Relaxed structures: RhCuAl2

One point defect at a time was put into RhCuAl2: Al vacancy; Rh-on-Cu antisite. The perfect cell has 32 atoms. Its lattice was held, and the atoms relaxed.

A neutral Al vacancy in RhCuAl2 (P4/mmm), 32-atom cell, relaxed in PBE (VASP):
{"group": "I4mm", "cell": {"a": 8.469, "c": 12.022}, "sites": [["Al", "2a", 0, 0, 0.1186], ["Al", "2a", 0, 0, 0.6167], ["Al", "2a", 0, 0, 0.8728], ["Al", "4b", 0, 0.5, 0.1259], ["Al", "4b", 0, 0.5, 0.3719], ["Al", "8c", 0.2458, 0.2458, 0.3769], ["Al", "8c", 0.2473, 0.2473, 0.1249], ["Cu", "8d", 0, 0.2323, 0.2554], ["Cu", "8d", 0, 0.2467, 0.7486], ["Rh", "8d", 0, 0.25, 0.9958], ["Rh", "8d", 0, 0.2549, 0.5037]]}

A neutral Rh-on-Cu antisite in RhCuAl2 (P4/mmm), 32-atom cell, relaxed in PBE (VASP):
{"group": "I4/mmm", "cell": {"a": 8.469, "c": 12.022}, "sites": [["Al", "16n", 0, 0.2496, 0.1256], ["Al", "16n", 0, 0.2501, 0.3757], ["Cu", "2b", 0, 0, 0.5], ["Cu", "4c", 0, 0.5, 0], ["Cu", "8h", 0.2497, 0.2497, 0], ["Rh", "2a", 0, 0, 0], ["Rh", "4d", 0, 0.5, 0.25], ["Rh", "4e", 0, 0, 0.2507], ["Rh", "8f", 0.25, 0.25, 0.25]]}
